Relaxed structures: LaScY2O6

In LaScY2O6, a fraction x of the Y atoms was replaced by Sb. Every composition used one cell of 10 atoms with 2 of these sites, and the atoms and the lattice relaxed.

LaScYSbO6 (R3), unstable to distortion according to a learned potential, relaxed in LDA (CP2K):
{"group": "R3", "cell": {"a": 5.805, "c": 14.53}, "sites": [["La", "3a", 0, 0, 0.2374], ["O", "9b", 0.0039, 0.7362, 0.6184], ["O", "9b", 0.0314, 0.3528, 0.7773], ["Sb", "3a", 0, 0, 0.0109], ["Sc", "3a", 0, 0, 0.7177], ["Y", "3a", 0, 0, 0.5037]]}
